Relaxed structures: Sr3Ga2O6

In Sr3Ga2O6, every O atom was replaced by S or Se. Each began in the structure of Sr3Ga2O6, and the atoms and the lattice relaxed within its symmetry.

Sr3Ga2O6 (I4/mmm), relaxed in PBEsol (VASP):
{"group": "I4/mmm", "cell": {"a": 3.849, "c": 20.087}, "sites": [["Ga", "4e", 0, 0, 0.396], ["O", "4e", 0, 0, 0.303], ["O", "8g", 0, 0.5, 0.0842], ["Sr", "2a", 0, 0, 0], ["Sr", "4e", 0, 0, 0.1816]]}

Sr3Ga2O6 (I4/mmm), relaxed in TM (VASP):
{"group": "I4/mmm", "cell": {"a": 3.872, "c": 20.149}, "sites": [["Ga", "4e", 0, 0, 0.3962], ["O", "4e", 0, 0, 0.303], ["O", "8g", 0, 0.5, 0.0843], ["Sr", "2a", 0, 0, 0], ["Sr", "4e", 0, 0, 0.1812]]}

Sr3Ga2O6 (I4/mmm), relaxed in vdW-DF (SIESTA):
{"group": "I4/mmm", "cell": {"a": 3.961, "c": 20.558}, "sites": [["Ga", "4e", 0, 0, 0.396], ["O", "4e", 0, 0, 0.3029], ["O", "8g", 0, 0.5, 0.0841], ["Sr", "2a", 0, 0, 0], ["Sr", "4e", 0, 0, 0.1815]]}

Sr3Ga2S6 (I4/mmm), unstable to distortion according to a learned potential, relaxed in PBEsol (VASP):
{"group": "I4/mmm", "cell": {"a": 4.63, "c": 23.932}, "sites": [["Ga", "4e", 0, 0, 0.3898], ["S", "4e", 0, 0, 0.2968], ["S", "8g", 0, 0.5, 0.0818], ["Sr", "2a", 0, 0, 0], ["Sr", "4e", 0, 0, 0.1737]]}

Sr3Ga2S6 (I4/mmm), unstable to distortion according to a learned potential, relaxed in TM (VASP):
{"group": "I4/mmm", "cell": {"a": 4.649, "c": 23.99}, "sites": [["Ga", "4e", 0, 0, 0.391], ["S", "4e", 0, 0, 0.2978], ["S", "8g", 0, 0.5, 0.0816], ["Sr", "2a", 0, 0, 0], ["Sr", "4e", 0, 0, 0.1732]]}

Sr3Ga2S6 (I4/mmm), unstable to distortion according to a learned potential, relaxed in vdW-DF (SIESTA):
{"group": "I4/mmm", "cell": {"a": 4.799, "c": 24.66}, "sites": [["Ga", "4e", 0, 0, 0.39], ["S", "4e", 0, 0, 0.2969], ["S", "8g", 0, 0.5, 0.0814], ["Sr", "2a", 0, 0, 0], ["Sr", "4e", 0, 0, 0.1739]]}

Sr3Ga2Se6 (I4/mmm), unstable to distortion according to a learned potential, relaxed in PBEsol (VASP):
{"group": "I4/mmm", "cell": {"a": 4.852, "c": 25.139}, "sites": [["Ga", "4e", 0, 0, 0.3886], ["Se", "4e", 0, 0, 0.2949], ["Se", "8g", 0, 0.5, 0.0813], ["Sr", "2a", 0, 0, 0], ["Sr", "4e", 0, 0, 0.1727]]}

Sr3Ga2Se6 (I4/mmm), unstable to distortion according to a learned potential, relaxed in TM (VASP):
{"group": "I4/mmm", "cell": {"a": 4.862, "c": 25.169}, "sites": [["Ga", "4e", 0, 0, 0.3894], ["Se", "4e", 0, 0, 0.2959], ["Se", "8g", 0, 0.5, 0.0811], ["Sr", "2a", 0, 0, 0], ["Sr", "4e", 0, 0, 0.172]]}

Sr3Ga2Se6 (I4/mmm), unstable to distortion according to a learned potential, relaxed in vdW-DF (SIESTA):
{"group": "I4/mmm", "cell": {"a": 5.055, "c": 25.941}, "sites": [["Ga", "4e", 0, 0, 0.3892], ["Se", "4e", 0, 0, 0.2953], ["Se", "8g", 0, 0.5, 0.0808], ["Sr", "2a", 0, 0, 0], ["Sr", "4e", 0, 0, 0.1732]]}
